Relaxed structures: AgCuHgSnS4

In AgCuHgSnS4, every Ag atom was replaced by Li, Na or Au. Each began in the structure of AgCuHgSnS4, and the atoms and the lattice relaxed within its symmetry.

AgCuHgSnS4 (I-4), relaxed in SCAN+rVV10 (VASP):
{"group": "I-4", "cell": {"a": 5.692, "c": 11.099}, "sites": [["Ag", "2a", 0, 0, 0], ["Cu", "2b", 0, 0, 0.5], ["Hg", "2d", 0, 0.5, 0.75], ["S", "8g", 0.2213, 0.2418, 0.3834], ["Sn", "2c", 0, 0.5, 0.25]]}

AgCuHgSnS4 (I-4), relaxed in r2SCAN+SOC (our DFT code):
{"group": "I-4", "cell": {"a": 5.723, "c": 11.163}, "sites": [["Ag", "2a", 0, 0, 0], ["Cu", "2b", 0, 0, 0.5], ["Hg", "2d", 0, 0.5, 0.75], ["S", "8g", 0.2206, 0.2419, 0.382], ["Sn", "2c", 0, 0.5, 0.25]]}

AgCuHgSnS4 (I-4), relaxed in PBE0 (our DFT code):
{"group": "I-4", "cell": {"a": 5.722, "c": 11.287}, "sites": [["Ag", "2a", 0, 0, 0], ["Cu", "2b", 0, 0, 0.5], ["Hg", "2d", 0, 0.5, 0.75], ["S", "8g", 0.2212, 0.245, 0.379], ["Sn", "2c", 0, 0.5, 0.25]]}

AgCuHgSnS4 (I-4), relaxed in WC (SIESTA):
{"group": "I-4", "cell": {"a": 5.726, "c": 11.084}, "sites": [["Ag", "2a", 0, 0, 0], ["Cu", "2b", 0, 0, 0.5], ["Hg", "2d", 0, 0.5, 0.75], ["S", "8g", 0.2253, 0.2411, 0.385], ["Sn", "2c", 0, 0.5, 0.25]]}

LiCuHgSnS4 (I-4), relaxed in PBEsol (our DFT code):
{"group": "I-4", "cell": {"a": 5.618, "c": 10.929}, "sites": [["Cu", "2b", 0, 0, 0.5], ["Hg", "2d", 0, 0.5, 0.75], ["Li", "2a", 0, 0, 0], ["S", "8g", 0.2305, 0.2493, 0.3874], ["Sn", "2c", 0, 0.5, 0.25]]}

LiCuHgSnS4 (I-4), relaxed in AM05 (VASP):
{"group": "I-4", "cell": {"a": 5.642, "c": 11.014}, "sites": [["Cu", "2b", 0, 0, 0.5], ["Hg", "2d", 0, 0.5, 0.75], ["Li", "2a", 0, 0, 0], ["S", "8g", 0.2286, 0.2486, 0.3863], ["Sn", "2c", 0, 0.5, 0.25]]}

LiCuHgSnS4 (I-4), relaxed in r2SCAN+SOC (our DFT code):
{"group": "I-4", "cell": {"a": 5.644, "c": 11.031}, "sites": [["Cu", "2b", 0, 0, 0.5], ["Hg", "2d", 0, 0.5, 0.75], ["Li", "2a", 0, 0, 0], ["S", "8g", 0.2298, 0.2515, 0.3857], ["Sn", "2c", 0, 0.5, 0.25]]}

LiCuHgSnS4 (I-4), relaxed in PBE0 (our DFT code):
{"group": "I-4", "cell": {"a": 5.648, "c": 11.09}, "sites": [["Cu", "2b", 0, 0, 0.5], ["Hg", "2d", 0, 0.5, 0.75], ["Li", "2a", 0, 0, 0], ["S", "8g", 0.2315, 0.2555, 0.3835], ["Sn", "2c", 0, 0.5, 0.25]]}

LiCuHgSnS4 (I-4), relaxed in HSE06 (our DFT code):
{"group": "I-4", "cell": {"a": 5.653, "c": 11.099}, "sites": [["Cu", "2b", 0, 0, 0.5], ["Hg", "2d", 0, 0.5, 0.75], ["Li", "2a", 0, 0, 0], ["S", "8g", 0.2315, 0.2553, 0.3835], ["Sn", "2c", 0, 0.5, 0.25]]}

NaCuHgSnS4 (I-4), relaxed in PBEsol (our DFT code):
{"group": "I-4", "cell": {"a": 5.762, "c": 11.292}, "sites": [["Cu", "2b", 0, 0, 0.5], ["Hg", "2d", 0, 0.5, 0.75], ["Na", "2a", 0, 0, 0], ["S", "8g", 0.2104, 0.2311, 0.3777], ["Sn", "2c", 0, 0.5, 0.25]]}

NaCuHgSnS4 (I-4), relaxed in AM05 (VASP):
{"group": "I-4", "cell": {"a": 5.785, "c": 11.373}, "sites": [["Cu", "2b", 0, 0, 0.5], ["Hg", "2d", 0, 0.5, 0.75], ["Na", "2a", 0, 0, 0], ["S", "8g", 0.209, 0.2311, 0.3769], ["Sn", "2c", 0, 0.5, 0.25]]}

NaCuHgSnS4 (I-4), relaxed in r2SCAN+SOC (our DFT code):
{"group": "I-4", "cell": {"a": 5.777, "c": 11.397}, "sites": [["Cu", "2b", 0, 0, 0.5], ["Hg", "2d", 0, 0.5, 0.75], ["Na", "2a", 0, 0, 0], ["S", "8g", 0.2107, 0.2344, 0.3766], ["Sn", "2c", 0, 0.5, 0.25]]}

NaCuHgSnS4 (I-4), relaxed in PBE0 (our DFT code):
{"group": "I-4", "cell": {"a": 5.754, "c": 11.597}, "sites": [["Cu", "2b", 0, 0, 0.5], ["Hg", "2d", 0, 0.5, 0.75], ["Na", "2a", 0, 0, 0], ["S", "8g", 0.212, 0.2379, 0.3739], ["Sn", "2c", 0, 0.5, 0.25]]}

NaCuHgSnS4 (I-4), relaxed in HSE06 (our DFT code):
{"group": "I-4", "cell": {"a": 5.759, "c": 11.601}, "sites": [["Cu", "2b", 0, 0, 0.5], ["Hg", "2d", 0, 0.5, 0.75], ["Na", "2a", 0, 0, 0], ["S", "8g", 0.2119, 0.2377, 0.3739], ["Sn", "2c", 0, 0.5, 0.25]]}

AuCuHgSnS4 (I-4), unstable to distortion according to a learned potential, relaxed in PBEsol (our DFT code):
{"group": "I-4", "cell": {"a": 5.673, "c": 11.025}, "sites": [["Au", "2a", 0, 0, 0], ["Cu", "2b", 0, 0, 0.5], ["Hg", "2d", 0, 0.5, 0.75], ["S", "8g", 0.2262, 0.2424, 0.3864], ["Sn", "2c", 0, 0.5, 0.25]]}

AuCuHgSnS4 (I-4), unstable to distortion according to a learned potential, relaxed in AM05 (VASP):
{"group": "I-4", "cell": {"a": 5.686, "c": 11.075}, "sites": [["Au", "2a", 0, 0, 0], ["Cu", "2b", 0, 0, 0.5], ["Hg", "2d", 0, 0.5, 0.75], ["S", "8g", 0.2262, 0.2436, 0.3862], ["Sn", "2c", 0, 0.5, 0.25]]}

AuCuHgSnS4 (I-4), unstable to distortion according to a learned potential, relaxed in SCAN+rVV10 (VASP):
{"group": "I-4", "cell": {"a": 5.682, "c": 11.002}, "sites": [["Au", "2a", 0, 0, 0], ["Cu", "2b", 0, 0, 0.5], ["Hg", "2d", 0, 0.5, 0.75], ["S", "8g", 0.2256, 0.2441, 0.386], ["Sn", "2c", 0, 0.5, 0.25]]}

AuCuHgSnS4 (I-4), unstable to distortion according to a learned potential, relaxed in r2SCAN+SOC (our DFT code):
{"group": "I-4", "cell": {"a": 5.709, "c": 11.091}, "sites": [["Au", "2a", 0, 0, 0], ["Cu", "2b", 0, 0, 0.5], ["Hg", "2d", 0, 0.5, 0.75], ["S", "8g", 0.2245, 0.2441, 0.3845], ["Sn", "2c", 0, 0.5, 0.25]]}

AuCuHgSnS4 (I-4), unstable to distortion according to a learned potential, relaxed in PBE0 (our DFT code):
{"group": "I-4", "cell": {"a": 5.712, "c": 11.183}, "sites": [["Au", "2a", 0, 0, 0], ["Cu", "2b", 0, 0, 0.5], ["Hg", "2d", 0, 0.5, 0.75], ["S", "8g", 0.2242, 0.2472, 0.3808], ["Sn", "2c", 0, 0.5, 0.25]]}

AuCuHgSnS4 (I-4), unstable to distortion according to a learned potential, relaxed in HSE06 (our DFT code):
{"group": "I-4", "cell": {"a": 5.716, "c": 11.19}, "sites": [["Au", "2a", 0, 0, 0], ["Cu", "2b", 0, 0, 0.5], ["Hg", "2d", 0, 0.5, 0.75], ["S", "8g", 0.2245, 0.2473, 0.381], ["Sn", "2c", 0, 0.5, 0.25]]}

AuCuHgSnS4 (I-4), unstable to distortion according to a learned potential, relaxed in WC (SIESTA):
{"group": "I-4", "cell": {"a": 5.722, "c": 11.052}, "sites": [["Au", "2a", 0, 0, 0], ["Cu", "2b", 0, 0, 0.5], ["Hg", "2d", 0, 0.5, 0.75], ["S", "8g", 0.227, 0.2413, 0.3863], ["Sn", "2c", 0, 0.5, 0.25]]}

NaCuHgSnS4 (I-4), held on the lattice of AgCuHgSnS4, relaxed in r2SCAN (our DFT code):
{"group": "I-4", "cell": {"a": 5.737, "c": 11.146}, "sites": [["Cu", "2b", 0, 0, 0.5], ["Hg", "2d", 0, 0.5, 0.75], ["Na", "2a", 0, 0, 0], ["S", "8g", 0.2121, 0.2357, 0.3784], ["Sn", "2c", 0, 0.5, 0.25]]}

NaCuHgSnS4 (I-4), held on the lattice of AgCuHgSnS4, relaxed in PBEsol (our DFT code):
{"group": "I-4", "cell": {"a": 5.679, "c": 11.06}, "sites": [["Cu", "2b", 0, 0, 0.5], ["Hg", "2d", 0, 0.5, 0.75], ["Na", "2a", 0, 0, 0], ["S", "8g", 0.2135, 0.2323, 0.3792], ["Sn", "2c", 0, 0.5, 0.25]]}

NaCuHgSnS4 (I-4), held on the lattice of AgCuHgSnS4, relaxed in AM05 (VASP):
{"group": "I-4", "cell": {"a": 5.696, "c": 11.117}, "sites": [["Cu", "2b", 0, 0, 0.5], ["Hg", "2d", 0, 0.5, 0.75], ["Na", "2a", 0, 0, 0], ["S", "8g", 0.2124, 0.2323, 0.3787], ["Sn", "2c", 0, 0.5, 0.25]]}

NaCuHgSnS4 (I-4), held on the lattice of AgCuHgSnS4, relaxed in r2SCAN+SOC (our DFT code):
{"group": "I-4", "cell": {"a": 5.723, "c": 11.163}, "sites": [["Cu", "2b", 0, 0, 0.5], ["Hg", "2d", 0, 0.5, 0.75], ["Na", "2a", 0, 0, 0], ["S", "8g", 0.2129, 0.2351, 0.378], ["Sn", "2c", 0, 0.5, 0.25]]}

NaCuHgSnS4 (I-4), held on the lattice of AgCuHgSnS4, relaxed in PBE0 (our DFT code):
{"group": "I-4", "cell": {"a": 5.723, "c": 11.287}, "sites": [["Cu", "2b", 0, 0, 0.5], ["Hg", "2d", 0, 0.5, 0.75], ["Na", "2a", 0, 0, 0], ["S", "8g", 0.2137, 0.2381, 0.3756], ["Sn", "2c", 0, 0.5, 0.25]]}

NaCuHgSnS4 (I-4), held on the lattice of AgCuHgSnS4, relaxed in HSE06 (our DFT code):
{"group": "I-4", "cell": {"a": 5.727, "c": 11.295}, "sites": [["Cu", "2b", 0, 0, 0.5], ["Hg", "2d", 0, 0.5, 0.75], ["Na", "2a", 0, 0, 0], ["S", "8g", 0.2136, 0.2379, 0.3757], ["Sn", "2c", 0, 0.5, 0.25]]}
